Relaxed structures: AlP

In AlP, one P atom in 32 was replaced by S or Se. All runs used one cell of 64 atoms, in which the atoms and the lattice relaxed.

AlP (P42/mnm), relaxed in GAM (VASP):
{"group": "P4_2/mnm", "cell": {"a": 6.62, "c": 3.881}, "sites": [["Al", "4f", 0.1713, 0.1713, 0], ["P", "4g", 0.1869, 0.8131, 0]]}

S substituting for P in AlP (P42/mnm), 1 in 32, relaxed in r2SCAN (our DFT code):
{"group": "Fmm2", "cell": {"a": 15.591, "b": 18.789, "c": 18.761}, "sites": [["Al", "8c", 0, 0.0857, 0.5], ["Al", "8c", 0, 0.0878, 0.9962], ["Al", "8c", 0, 0.1638, 0.7502], ["Al", "8c", 0, 0.1656, 0.2502], ["Al", "8d", 0.1243, 0, 0.3353], ["Al", "8d", 0.1252, 0, 0.6645], ["Al", "8d", 0.1262, 0, 0.8355], ["Al", "8d", 0.1276, 0, 0.1655], ["Al", "16e", 0.125, 0.2496, 0.9147], ["Al", "16e", 0.125, 0.2493, 0.5864], ["Al", "16e", 0.2493, 0.0858, 0.4994], ["Al", "16e", 0.2499, 0.1643, 0.25], ["P", "4a", 0, 0, 0.4062], ["P", "4a", 0, 0, 0.5938], ["P", "4a", 0, 0, 0.9064], ["P", "8b", 0.25, 0.25, 0.1564], ["P", "8b", 0.25, 0.25, 0.3442], ["P", "8c", 0, 0.2492, 0.8443], ["P", "8c", 0, 0.2493, 0.6564], ["P", "8d", 0.2492, 0, 0.4059], ["P", "8d", 0.2496, 0, 0.0931], ["P", "16e", 0.124, 0.0939, 0.2492], ["P", "16e", 0.1249, 0.1564, 0.5], ["P", "16e", 0.1252, 0.1556, 0.0015], ["P", "16e", 0.1253, 0.0937, 0.7502], ["S", "4a", 0, 0, 0.0929]]}

S substituting for P in AlP (P42/mnm), 1 in 32, relaxed in PBEsol (our DFT code):
{"group": "Fmm2", "cell": {"a": 15.571, "b": 18.774, "c": 18.745}, "sites": [["Al", "8c", 0, 0.0859, 0.5], ["Al", "8c", 0, 0.0878, 0.9962], ["Al", "8c", 0, 0.1635, 0.7502], ["Al", "8c", 0, 0.1656, 0.2504], ["Al", "8d", 0.1242, 0, 0.3353], ["Al", "8d", 0.1252, 0, 0.6643], ["Al", "8d", 0.1263, 0, 0.8356], ["Al", "8d", 0.1274, 0, 0.1651], ["Al", "16e", 0.125, 0.2494, 0.9147], ["Al", "16e", 0.125, 0.2492, 0.5866], ["Al", "16e", 0.2492, 0.0859, 0.4994], ["Al", "16e", 0.2498, 0.1641, 0.25], ["P", "4a", 0, 0, 0.4064], ["P", "4a", 0, 0, 0.5937], ["P", "4a", 0, 0, 0.9063], ["P", "8b", 0.25, 0.25, 0.1566], ["P", "8b", 0.25, 0.25, 0.3441], ["P", "8c", 0, 0.249, 0.8442], ["P", "8c", 0, 0.2492, 0.6566], ["P", "8d", 0.2491, 0, 0.406], ["P", "8d", 0.2496, 0, 0.0929], ["P", "16e", 0.1239, 0.0938, 0.2491], ["P", "16e", 0.1249, 0.1566, 0.5], ["P", "16e", 0.1253, 0.1557, 0.0017], ["P", "16e", 0.1253, 0.0936, 0.7501], ["S", "4a", 0, 0, 0.0925]]}

S substituting for P in AlP (P42/mnm), 1 in 32, relaxed in GAM (VASP):
{"group": "Fmm2", "cell": {"a": 15.535, "b": 18.731, "c": 18.703}, "sites": [["Al", "8c", 0, 0.0852, 0.5001], ["Al", "8c", 0, 0.0882, 0.9955], ["Al", "8c", 0, 0.1644, 0.7501], ["Al", "8c", 0, 0.1659, 0.2501], ["Al", "8d", 0.1243, 0, 0.335], ["Al", "8d", 0.125, 0, 0.6649], ["Al", "8d", 0.1262, 0, 0.8349], ["Al", "8d", 0.1285, 0, 0.1668], ["Al", "16e", 0.125, 0.25, 0.915], ["Al", "16e", 0.125, 0.2493, 0.5858], ["Al", "16e", 0.2495, 0.0853, 0.4995], ["Al", "16e", 0.2499, 0.1648, 0.75], ["P", "4a", 0, 0, 0.4064], ["P", "4a", 0, 0, 0.5937], ["P", "4a", 0, 0, 0.9065], ["P", "8b", 0.25, 0.25, 0.1565], ["P", "8b", 0.25, 0.25, 0.344], ["P", "8c", 0, 0.2494, 0.6564], ["P", "8c", 0, 0.2495, 0.844], ["P", "8d", 0.2494, 0, 0.406], ["P", "8d", 0.2497, 0, 0.0932], ["P", "16e", 0.1243, 0.0939, 0.2496], ["P", "16e", 0.125, 0.1564, 0.5001], ["P", "16e", 0.1252, 0.0937, 0.7501], ["P", "16e", 0.1253, 0.156, 0.0011], ["S", "4a", 0, 0, 0.0931]]}

S substituting for P in AlP (P42/mnm), 1 in 32, relaxed in HSE06 (VASP):
{"group": "Fmm2", "cell": {"a": 15.547, "b": 18.786, "c": 18.759}, "sites": [["Al", "8c", 0, 0.086, 0.5], ["Al", "8c", 0, 0.088, 0.9961], ["Al", "8c", 0, 0.1635, 0.7502], ["Al", "8c", 0, 0.1653, 0.2503], ["Al", "8d", 0.1242, 0, 0.3355], ["Al", "8d", 0.1252, 0, 0.6642], ["Al", "8d", 0.1262, 0, 0.8357], ["Al", "8d", 0.1275, 0, 0.1652], ["Al", "16e", 0.125, 0.2496, 0.9145], ["Al", "16e", 0.1251, 0.2493, 0.5866], ["Al", "16e", 0.2493, 0.086, 0.4994], ["Al", "16e", 0.2499, 0.164, 0.25], ["P", "4a", 0, 0, 0.4066], ["P", "4a", 0, 0, 0.5934], ["P", "4a", 0, 0, 0.9067], ["P", "8b", 0.25, 0.25, 0.1568], ["P", "8b", 0.25, 0.25, 0.3438], ["P", "8c", 0, 0.2492, 0.8439], ["P", "8c", 0, 0.2493, 0.6568], ["P", "8d", 0.2492, 0, 0.4062], ["P", "8d", 0.2496, 0, 0.0927], ["P", "16e", 0.124, 0.0935, 0.2492], ["P", "16e", 0.1249, 0.1568, 0.5], ["P", "16e", 0.1253, 0.156, 0.0015], ["P", "16e", 0.1253, 0.0933, 0.7501], ["S", "4a", 0, 0, 0.0925]]}

Se substituting for P in AlP (P42/mnm), 1 in 32, relaxed in r2SCAN (our DFT code):
{"group": "Fmm2", "cell": {"a": 15.614, "b": 18.801, "c": 18.81}, "sites": [["Al", "8c", 0, 0.0856, 0.9998], ["Al", "8c", 0, 0.0899, 0.5072], ["Al", "8c", 0, 0.1642, 0.75], ["Al", "8c", 0, 0.1651, 0.2498], ["Al", "8d", 0.1245, 0, 0.8356], ["Al", "8d", 0.1248, 0, 0.1634], ["Al", "8d", 0.1263, 0, 0.6652], ["Al", "8d", 0.1323, 0, 0.3314], ["Al", "16e", 0.125, 0.2493, 0.9138], ["Al", "16e", 0.1252, 0.2495, 0.0858], ["Al", "16e", 0.2495, 0.0859, 0.0005], ["Al", "16e", 0.2495, 0.1646, 0.7499], ["P", "4a", 0, 0, 0.0934], ["P", "4a", 0, 0, 0.595], ["P", "4a", 0, 0, 0.9062], ["P", "8b", 0.25, 0.25, 0.1561], ["P", "8b", 0.25, 0.25, 0.3438], ["P", "8c", 0, 0.2497, 0.6559], ["P", "8c", 0, 0.2499, 0.8437], ["P", "8d", 0.2492, 0, 0.9069], ["P", "8d", 0.25, 0, 0.5937], ["P", "16e", 0.1249, 0.1562, 0.9999], ["P", "16e", 0.125, 0.0943, 0.249], ["P", "16e", 0.125, 0.0939, 0.7502], ["P", "16e", 0.1257, 0.1565, 0.4996], ["Se", "4a", 0, 0, 0.4061]]}

Se substituting for P in AlP (P42/mnm), 1 in 32, relaxed in PBEsol (our DFT code):
{"group": "Fmm2", "cell": {"a": 15.593, "b": 18.786, "c": 18.795}, "sites": [["Al", "8c", 0, 0.0857, 0.9998], ["Al", "8c", 0, 0.09, 0.5073], ["Al", "8c", 0, 0.164, 0.7499], ["Al", "8c", 0, 0.1651, 0.2498], ["Al", "8d", 0.1246, 0, 0.8358], ["Al", "8d", 0.1247, 0, 0.1633], ["Al", "8d", 0.1264, 0, 0.6651], ["Al", "8d", 0.1323, 0, 0.3316], ["Al", "16e", 0.125, 0.2493, 0.9137], ["Al", "16e", 0.1252, 0.2496, 0.0858], ["Al", "16e", 0.2495, 0.086, 0.0005], ["Al", "16e", 0.2496, 0.1644, 0.7499], ["P", "4a", 0, 0, 0.0932], ["P", "4a", 0, 0, 0.5951], ["P", "4a", 0, 0, 0.9064], ["P", "8b", 0.25, 0.25, 0.1562], ["P", "8b", 0.25, 0.25, 0.3436], ["P", "8c", 0, 0.2495, 0.656], ["P", "8c", 0, 0.2498, 0.8435], ["P", "8d", 0.2491, 0, 0.9072], ["P", "8d", 0.25, 0, 0.0936], ["P", "16e", 0.1248, 0.1564, 0.9999], ["P", "16e", 0.1249, 0.0942, 0.2489], ["P", "16e", 0.1251, 0.0937, 0.7502], ["P", "16e", 0.1258, 0.1567, 0.4994], ["Se", "4a", 0, 0, 0.4065]]}

Se substituting for P in AlP (P42/mnm), 1 in 32, relaxed in GAM (VASP):
{"group": "Fmm2", "cell": {"a": 15.561, "b": 18.747, "c": 18.755}, "sites": [["Al", "8c", 0, 0.0851, 0.9998], ["Al", "8c", 0, 0.0906, 0.5082], ["Al", "8c", 0, 0.1649, 0.75], ["Al", "8c", 0, 0.1654, 0.25], ["Al", "8d", 0.1242, 0, 0.8352], ["Al", "8d", 0.1249, 0, 0.1637], ["Al", "8d", 0.1262, 0, 0.6658], ["Al", "8d", 0.134, 0, 0.3297], ["Al", "16e", 0.125, 0.2493, 0.9143], ["Al", "16e", 0.1253, 0.2491, 0.0855], ["Al", "16e", 0.2493, 0.1652, 0.7498], ["Al", "16e", 0.2496, 0.0854, 0.0005], ["P", "4a", 0, 0, 0.0933], ["P", "4a", 0, 0, 0.5949], ["P", "4a", 0, 0, 0.9064], ["P", "8b", 0.25, 0.25, 0.1562], ["P", "8b", 0.25, 0.25, 0.3437], ["P", "8c", 0, 0.2499, 0.6562], ["P", "8c", 0, 0.25, 0.8436], ["P", "8d", 0.2489, 0, 0.9069], ["P", "8d", 0.2498, 0, 0.5935], ["P", "16e", 0.1249, 0.0938, 0.7502], ["P", "16e", 0.1249, 0.1562, 0.9998], ["P", "16e", 0.1254, 0.0944, 0.2485], ["P", "16e", 0.1259, 0.157, 0.5], ["Se", "4a", 0, 0, 0.406]]}

Se substituting for P in AlP (P42/mnm), 1 in 32, relaxed in HSE06 (VASP):
{"group": "Fmm2", "cell": {"a": 15.57, "b": 18.798, "c": 18.807}, "sites": [["Al", "8c", 0, 0.0859, 0.9998], ["Al", "8c", 0, 0.0901, 0.5072], ["Al", "8c", 0, 0.1639, 0.75], ["Al", "8c", 0, 0.1648, 0.2499], ["Al", "8d", 0.1245, 0, 0.8359], ["Al", "8d", 0.1248, 0, 0.1632], ["Al", "8d", 0.1263, 0, 0.665], ["Al", "8d", 0.1324, 0, 0.3316], ["Al", "16e", 0.125, 0.2493, 0.9136], ["Al", "16e", 0.1253, 0.2495, 0.086], ["Al", "16e", 0.2495, 0.0862, 0.0005], ["Al", "16e", 0.2495, 0.1643, 0.7499], ["P", "4a", 0, 0, 0.093], ["P", "4a", 0, 0, 0.5947], ["P", "4a", 0, 0, 0.9066], ["P", "8b", 0.25, 0.25, 0.1565], ["P", "8b", 0.25, 0.25, 0.3434], ["P", "8c", 0, 0.2496, 0.6563], ["P", "8c", 0, 0.2498, 0.8433], ["P", "8d", 0.2492, 0, 0.9073], ["P", "8d", 0.25, 0, 0.5933], ["P", "16e", 0.1249, 0.1566, 0.9999], ["P", "16e", 0.125, 0.0939, 0.2489], ["P", "16e", 0.125, 0.0935, 0.7502], ["P", "16e", 0.1258, 0.1569, 0.4996], ["Se", "4a", 0, 0, 0.4065]]}
